Relaxed structures: AlNbO4

Films of AlNbO4 with (110) faces were cut to different thicknesses. Each has the bulk's composition, and bare surfaces. The in-plane lattice was held at the bulk's, and all atoms relaxed.

The (110) surface of AlNbO4 (C2/m), 3.6 Å film, relaxed in HSE06 (VASP):
12
Lattice="6.4556 0.005 0 -1.8471 6.0657 0 0 0 15.5576" pbc="T T F"
O 4 1.157 6.321
O 1.438 2.153 6.879
Al 3.301 2.725 7.219
O 5.04 3.364 7.273
O 2.405 4.321 7.377
Nb 4.262 0.182 7.791
Nb 0.345 3.563 7.766
O 0.355 5.489 8.181
O 6.023 0.386 8.284
Al 1.305 1.02 8.339
O 3.168 1.592 8.678
O 0.607 2.587 9.237

The (110) surface of AlNbO4 (C2/m), 3.6 Å film, relaxed in PBEsol (Quantum ESPRESSO):
12
Lattice="6.4747 -0.0005 0 -1.8578 6.089 0 0 0 15.5576" pbc="T T F"
O 4.009 1.163 6.309
O 1.448 2.159 6.867
Al 3.309 2.73 7.215
O 5.052 3.37 7.27
O 2.404 4.337 7.372
Nb 4.266 0.181 7.794
Nb 0.351 3.573 7.764
O 0.355 5.506 8.185
O 6.04 0.384 8.287
Al 1.309 1.025 8.342
O 3.169 1.595 8.691
O 0.608 2.591 9.249

The (110) surface of AlNbO4 (C2/m), 3.6 Å film, relaxed in r2SCAN (VASP):
12
Lattice="6.4812 0.003 0 -1.8563 6.0745 0 0 0 15.5576" pbc="T T F"
O 4.01 1.168 6.312
O 1.449 2.149 6.877
Al 3.308 2.726 7.213
O 5.045 3.365 7.279
O 2.416 4.325 7.37
Nb 4.284 0.182 7.792
Nb 0.34 3.566 7.765
O 0.351 5.498 8.187
O 6.059 0.387 8.279
Al 1.316 1.023 8.344
O 3.175 1.599 8.681
O 0.613 2.581 9.245

The (110) surface of AlNbO4 (C2/m), 7.2 Å film, relaxed in HSE06 (VASP):
24
Lattice="6.4556 0.005 0 -1.8471 6.0657 0 0 0 19.1354" pbc="T T F"
O 3.901 1.198 6.426
O 2.467 4.309 7.132
O 1.451 2.139 7.187
O 5.034 3.406 7.191
Al 3.313 2.696 7.256
Nb 0.302 3.642 7.68
Nb 4.356 0.053 7.765
O 0.397 5.545 7.88
O 6.095 0.426 8.073
Al 1.315 0.864 8.479
O 3.321 1.704 8.842
O 0.335 3.171 9.394
O 2.424 5.477 9.741
O 1.285 0.878 10.293
Al 3.29 1.718 10.657
O 4.967 2.161 11.062
O 2.361 3.103 11.255
Nb 0.25 2.529 11.37
Nb 2.457 5.006 11.456
O 3.155 0.443 11.948
O 4.181 5.247 11.944
Al -0.554 5.951 11.88
O 0.292 4.339 12.003
O 0.705 1.383 12.709

The (110) surface of AlNbO4 (C2/m), 7.2 Å film, relaxed in PBEsol (Quantum ESPRESSO):
24
Lattice="6.4747 -0.0005 0 -1.8578 6.089 0 0 0 19.1354" pbc="T T F"
O 3.933 1.207 6.413
O 1.46 2.154 7.114
O 2.48 4.338 7.133
Al 3.325 2.713 7.234
O 5.05 3.422 7.188
Nb 0.319 3.658 7.661
Nb 4.372 0.063 7.776
O 0.393 5.569 7.868
O 6.12 0.449 8.105
Al 1.347 0.906 8.471
O 3.285 1.718 8.825
O 0.383 3.135 9.378
O 2.376 5.542 9.757
O 1.332 0.869 10.311
Al 3.27 1.681 10.664
O 4.972 2.137 11.03
O 2.366 3.107 11.267
Nb 0.245 2.524 11.36
Nb 2.44 5.018 11.475
O 4.184 5.254 11.948
Al -0.566 5.963 11.902
O 3.157 0.433 12.021
O 0.28 4.339 12.003
O 0.685 1.38 12.722

The (110) surface of AlNbO4 (C2/m), 7.2 Å film, relaxed in r2SCAN (VASP):
24
Lattice="6.4812 0.003 0 -1.8563 6.0745 0 0 0 19.1354" pbc="T T F"
O 3.923 1.212 6.415
O 2.492 4.322 7.115
O 1.462 2.146 7.167
O 5.039 3.412 7.206
Al 3.32 2.703 7.251
Nb 0.3 3.65 7.672
Nb 4.386 0.057 7.76
O 0.396 5.561 7.862
O 6.13 0.45 8.09
Al 1.339 0.878 8.477
O 3.308 1.717 8.838
O 0.357 3.175 9.4
O 2.41 5.483 9.735
O 1.315 0.867 10.297
Al 3.285 1.706 10.658
O 4.974 2.137 11.045
O 2.371 3.097 11.273
Nb 0.238 2.527 11.375
Nb 2.467 5.008 11.463
O 4.21 5.249 11.929
Al -0.554 5.955 11.884
O 3.161 0.438 11.969
O 0.275 4.337 12.021
O 0.7 1.372 12.721

The (110) surface of AlNbO4 (C2/m), 10.7 Å film, relaxed in HSE06 (VASP):
36
Lattice="6.4556 0.005 0 -1.8471 6.0657 0 0 0 22.7132" pbc="T T F"
O 3.957 1.183 6.491
O 1.433 2.191 6.957
O 5.034 3.454 7.081
Al 3.292 2.734 7.188
O 2.462 4.365 7.277
Nb 0.312 3.685 7.541
Nb 4.328 0.123 7.919
O 0.336 5.563 7.925
O 6.079 0.475 8.231
Al 1.326 1.016 8.494
O 3.17 1.808 8.768
O 0.438 2.918 9.186
O 2.154 5.901 9.97
O 1.417 0.895 10.414
Al 3.278 1.531 10.627
O 4.959 2.18 10.96
O 2.467 3.124 11.097
Nb 0.231 2.561 11.154
O 0.291 4.361 11.616
Nb 2.526 4.924 11.559
O 4.254 5.309 11.753
Al -0.52 5.954 12.086
O 3.188 0.524 12.299
O 0.604 1.583 12.743
O 2.32 4.567 13.527
O -0.413 5.677 13.945
Al 3.279 0.403 14.219
O 4.982 0.949 14.482
Nb 0.277 1.296 14.794
O 2.422 1.921 14.788
Nb 2.446 3.799 15.172
O 0.296 3.12 15.436
Al -0.535 4.75 15.525
O 4.179 4.036 15.632
O 1.325 5.293 15.756
O 0.648 0.236 16.222

The (110) surface of AlNbO4 (C2/m), 10.7 Å film, relaxed in PBEsol (Quantum ESPRESSO):
36
Lattice="6.4747 -0.0005 0 -1.8578 6.089 0 0 0 22.7132" pbc="T T F"
O 3.961 1.195 6.466
O 1.438 2.203 6.928
O 5.041 3.468 7.073
Al 3.297 2.75 7.171
O 2.454 4.389 7.249
Nb 0.316 3.702 7.532
Nb 4.328 0.127 7.906
O 0.328 5.588 7.926
O 6.093 0.477 8.218
Al 1.324 1.037 8.489
O 3.169 1.823 8.761
O 0.452 2.908 9.181
O 2.151 5.927 9.96
O 1.42 0.89 10.414
Al 3.286 1.533 10.625
O 4.971 2.186 10.956
O 2.466 3.13 11.099
Nb 0.241 2.566 11.159
O 0.293 4.379 11.614
Nb 2.519 4.943 11.555
O 4.263 5.322 11.757
Al -0.526 5.976 12.088
O 3.198 0.53 12.299
O 0.609 1.582 12.753
O 2.308 4.601 13.533
O -0.41 5.686 13.953
Al 3.293 0.383 14.224
O 4.999 0.943 14.495
Nb 0.289 1.293 14.807
O 2.431 1.921 14.787
Nb 2.443 3.807 15.181
O 0.305 3.12 15.464
Al -0.537 4.759 15.542
O 4.193 4.04 15.64
O 1.322 5.306 15.785
O 0.656 0.225 16.247

The (110) surface of AlNbO4 (C2/m), 10.7 Å film, relaxed in r2SCAN (VASP):
36
Lattice="6.4812 0.003 0 -1.8563 6.0745 0 0 0 22.7132" pbc="T T F"
O 3.964 1.195 6.475
O 1.438 2.194 6.943
O 5.032 3.459 7.091
Al 3.293 2.74 7.184
O 2.468 4.374 7.263
Nb 0.303 3.694 7.531
Nb 4.346 0.126 7.911
O 0.325 5.579 7.927
O 6.107 0.482 8.227
Al 1.328 1.032 8.499
O 3.168 1.822 8.767
O 0.456 2.901 9.179
O 2.157 5.916 9.967
O 1.427 0.884 10.414
Al 3.285 1.529 10.626
O 4.966 2.181 10.954
O 2.477 3.12 11.101
Nb 0.225 2.564 11.155
O 0.289 4.374 11.612
Nb 2.541 4.93 11.559
O 4.282 5.316 11.759
Al -0.519 5.965 12.087
O 3.196 0.535 12.299
O 0.609 1.578 12.746
O 2.31 4.593 13.534
O -0.402 5.672 13.946
Al 3.295 0.388 14.214
O 4.996 0.941 14.486
Nb 0.277 1.293 14.802
O 2.441 1.915 14.786
Nb 2.463 3.8 15.182
O 0.298 3.12 15.45
Al -0.526 4.754 15.529
O 4.216 4.038 15.622
O 1.328 5.3 15.77
O 0.659 0.225 16.238
